Relaxed structures: Pb2TiSnO6

In Pb2TiSnO6, every Sn atom was replaced by Si, Zr, Nb or Hf. Each began in the structure of Pb2TiSnO6, and the atoms and the lattice relaxed within its symmetry.

Pb2TiSiO6 (P4/mmm), unstable to distortion according to a learned potential, relaxed in PBEsol (VASP):
{"group": "P4/mmm", "cell": {"a": 3.857, "c": 7.511}, "sites": [["O", "2e", 0, 0.5, 0.5], ["O", "2f", 0, 0.5, 0], ["O", "2h", 0.5, 0.5, 0.2681], ["Pb", "2g", 0, 0, 0.2601], ["Si", "1d", 0.5, 0.5, 0.5], ["Ti", "1c", 0.5, 0.5, 0]]}

Pb2TiNbO6 (P4/mmm), spin-polarized, relaxed in PBEsol (VASP):
{"group": "P4/mmm", "cell": {"a": 3.984, "c": 7.962}, "sites": [["Nb", "1d", 0.5, 0.5, 0.5], ["O", "2e", 0, 0.5, 0.5], ["O", "2f", 0, 0.5, 0], ["O", "2h", 0.5, 0.5, 0.2478], ["Pb", "2g", 0, 0, 0.2317], ["Ti", "1c", 0.5, 0.5, 0]]}
